Relaxed structures: Y2PdGe

Films of Y2PdGe were cut with (010) or (110) faces. Each has the bulk's composition, and bare surfaces. Indices refer to the conventional cell of the ordered crystal (Amm2). The in-plane lattice was held at the bulk's, and all atoms relaxed.

The (010) surface of Y2PdGe (Amm2), 11.6 Å film, relaxed in r2SCAN:
24
Lattice="10.8634 0 0 0 4.2898 0 0 0 22.6967" pbc="T T F"
Ge 0.854 2.145 6.401
Pd 2.202 0 6.515
Y 5.083 0 6.492
Y 8.688 2.145 6.553
Ge 6.043 2.145 8.115
Pd 7.848 0 8.208
Y 0.083 0 8.512
Y 2.986 2.145 8.567
Y 5.476 0 10.244
Y 8.462 2.145 10.277
Pd 2.407 0 10.517
Ge 0.627 2.145 10.536
Pd 7.839 0 12.179
Ge 6.059 2.145 12.16
Y 3.03 2.145 12.42
Y 0.045 0 12.453
Y 8.417 2.145 14.13
Y 5.514 0 14.185
Pd 2.416 0 14.489
Ge 0.612 2.145 14.582
Y 3.257 2.145 16.144
Pd 7.634 0 16.182
Y 10.515 0 16.205
Ge 6.286 2.145 16.295

The (010) surface of Y2PdGe (Amm2), 11.6 Å film, relaxed in PBEsol:
24
Lattice="10.7325 0 0 0 4.2488 0 0 0 22.6967" pbc="T T F"
Y 5.031 0 6.547
Ge 0.856 2.124 6.462
Pd 2.195 0 6.571
Y 8.563 2.124 6.617
Ge 5.988 2.124 8.185
Pd 7.73 0 8.266
Y 0.066 0 8.524
Y 2.987 2.124 8.6
Y 5.39 0 10.268
Y 8.369 2.124 10.29
Pd 2.35 0 10.523
Ge 0.624 2.124 10.527
Pd 7.716 0 12.174
Ge 5.99 2.124 12.17
Y 0.024 0 12.429
Y 3.003 2.124 12.406
Y 8.353 2.124 14.097
Y 5.432 0 14.172
Pd 2.363 0 14.431
Ge 0.622 2.124 14.511
Pd 7.562 0 16.126
Y 3.196 2.124 16.079
Y 10.397 0 16.15
Ge 6.222 2.124 16.234

The (110) surface of Y2PdGe (Amm2), 11.5 Å film, relaxed in r2SCAN:
32
Lattice="5.8141 0 0 0 10.8634 0 0 0 23.026" pbc="T T F"
Ge 4.278 6.062 6.52
Y 4.16 3.117 6.612
Y 1.368 5.501 6.58
Pd 1.259 2.508 6.692
Ge 5.362 0.587 7.61
Y 2.481 10.837 7.82
Pd 2.63 7.801 7.941
Y 5.506 8.43 7.935
Pd 3.96 2.366 9.337
Y 1.054 3.024 9.382
Ge 1.106 6.031 9.448
Y 4.005 5.434 9.45
Y 5.214 0.005 10.677
Ge 2.294 0.606 10.66
Pd 5.283 7.795 10.783
Y 2.388 8.438 10.78
Pd 0.796 2.363 12.243
Y 3.691 3.006 12.246
Y 0.865 5.437 12.349
Ge 3.785 6.038 12.366
Y 2.074 0.003 13.576
Ge 4.973 0.599 13.578
Y 5.025 8.456 13.644
Pd 2.119 7.798 13.688
Pd 3.449 2.37 15.085
Y 0.572 2.998 15.091
Y 3.597 5.405 15.206
Ge 0.716 6.018 15.416
Pd 4.82 7.939 16.334
Y 4.711 0.069 16.446
Y 1.919 8.549 16.414
Ge 1.8 0.631 16.506

The (110) surface of Y2PdGe (Amm2), 11.5 Å film, relaxed in PBEsol:
32
Lattice="5.7529 0 0 0 10.7325 0 0 0 23.026" pbc="T T F"
Y 1.323 5.426 6.608
Ge 4.209 6.012 6.572
Pd 1.23 2.474 6.724
Y 4.099 3.084 6.651
Ge 5.327 0.596 7.687
Y 2.471 10.705 7.862
Pd 2.602 7.689 7.97
Y 5.456 8.34 7.983
Pd 3.917 2.32 9.36
Y 1.041 3 9.396
Y 3.946 5.354 9.461
Ge 1.08 5.972 9.452
Ge 2.289 0.607 10.683
Y 5.176 10.723 10.702
Pd 5.232 7.678 10.803
Y 2.368 8.35 10.791
Pd 0.782 2.312 12.223
Y 3.646 2.984 12.235
Y 0.839 5.357 12.324
Ge 3.726 5.973 12.343
Ge 4.935 0.606 13.574
Y 4.974 8.366 13.63
Y 2.069 10.72 13.565
Pd 2.097 7.686 13.666
Y 0.559 2.974 15.043
Pd 3.412 2.323 15.056
Y 3.543 5.339 15.164
Ge 0.688 5.962 15.339
Pd 4.785 7.84 16.302
Y 4.692 0.06 16.418
Y 1.915 8.45 16.375
Ge 1.806 0.646 16.454
